Computed properties of Ag3SO3F3 (R3)

Ag3SO3F3 was modelled from Ag3SeO3F3 (R3) by replacing Se by S.

Method
Our DFT code relaxed the cell in r2SCAN, with our DFT code's soft PAW datasets, plane waves to 500 eV, Gaussian smearing of 0.1 eV. That geometry also served for G0W0@r2SCAN (VASP).

Computing times, on virtual CPUs of a shared AMD EPYC server
Method | k-points | One run
r2SCAN (our DFT code) | 8×8×8 | 2.2 min on 1 CPU
r2SCAN (VASP) | 8×8×8 | not given
TASK (VASP) | 8×8×8 | not given
HSE06 (VASP) | 4×4×4 | not given
G0W0@r2SCAN (VASP) | 3×3×3 | not given
evGW0@r2SCAN (VASP) | 3×3×3 | not given
One run is the wall time to compute the 10-atom cell from scratch, at fixed geometry with those k-points, plus any analysis of its bands, orbitals and charges, which differs between methods.

An atom moved by 1.4 Å as the cell relaxed, so its bonds may not be those that it was built with. A machine-learned potential finds that this structure, once disturbed, distorts and gains at least 25 meV per atom. The G0W0@r2SCAN gap is rough, as its basis and k-mesh aren't fully converged. The formation energy's elemental references include the S8 molecule.

Structure
The crystal is trigonal (R3). Its primitive cell in POSCAR format:
Ag3SO3F3
1.0
3.0631 1.7685 5.0668
-3.0631 1.7685 5.0668
0 -3.537 5.0668
O F S Ag
3 3 1 3
Direct
0.7997 0.0043 0.5376
0.5376 0.7997 0.0043
0.0043 0.5376 0.7997
0.2521 0.9563 0.6229
0.6229 0.2521 0.9563
0.9563 0.6229 0.2521
0.7674 0.7674 0.7674
0.0277 0.0277 0.0277
0.2118 0.2118 0.2118
0.611 0.611 0.611

Stability
At 0 K, PBEsol in our DFT code finds it unstable against strain.

Properties
Property | r2SCAN | G0W0@r2SCAN
Band gap (eV) | 0.52 | 2.15
Formation energy (eV/atom) | −1.021 | n/a
Volume per atom (Å³) | 16.47 | n/a
Harmonic-mean electron mass (m_e) | 0.780 | n/a

In r2SCAN the gap is indirect; the valence edge is mainly Ag d and F p. The self-consistent evGW0@r2SCAN in the program VASP gives a band gap of 2.60 eV. r2SCAN+rVV10 in our DFT code has no result, as it relaxes the crystal to another structure. The hybrid HSE06 in our DFT code has no result, as its relaxation didn't settle in 14 steps.